Relaxed structures: Ta3NbSe8

The amount of I in Ta3NbSe8 was varied, by putting it in place of one Se atom (site 3 of 4) in cells of 36 and 12 atoms. In each cell the atoms and the lattice relaxed.

I substituting for Se (site 3 of 4) in Ta3NbSe8 (P-6m2), 4.17% I, relaxed in PBE+D3(BJ) (GPAW):
{"group": "P31m", "cell": {"a": 5.947, "c": 24.752}, "sites": [["I", "1a", 0, 0, 0.4278], ["Nb", "3c", 0, 0.3334, 0.9984], ["Se", "1a", 0, 0, 0.1761], ["Se", "1a", 0, 0, 0.5709], ["Se", "1a", 0, 0, 0.8206], ["Se", "2b", "1/3", "2/3", 0.1764], ["Se", "2b", "1/3", "2/3", 0.4376], ["Se", "2b", "1/3", "2/3", 0.5743], ["Se", "2b", "1/3", "2/3", 0.8208], ["Se", "3c", 0, 0.6642, 0.3116], ["Se", "3c", 0, 0.6667, 0.931], ["Se", "3c", 0, 0.6667, 0.0659], ["Se", "3c", 0, 0.6675, 0.6854], ["Ta", "3c", 0, 0.332, 0.2438], ["Ta", "3c", 0, 0.3341, 0.7531], ["Ta", "3c", 0, 0.3419, 0.5063]]}

I substituting for Se (site 3 of 4) in Ta3NbSe8 (P-6m2), 12.5% I, relaxed in PBE+D3(BJ) (GPAW):
12
Lattice="1.7275 -2.9921 0 1.7275 2.9921 0 0 0 25.0157" pbc="T T T"
Se 1.728 0.997 1.608
Se 1.728 -0.997 4.337
Ta 0 0 5.993
Se 1.728 0.997 7.665
I 1.728 -0.997 10.804
Ta 0 0 12.782
Se 1.728 -0.997 14.426
Se 1.728 0.997 17.243
Ta 0 0 18.906
Se 1.728 -0.997 20.571
Se 1.728 0.997 23.305
Nb 0 0 24.961
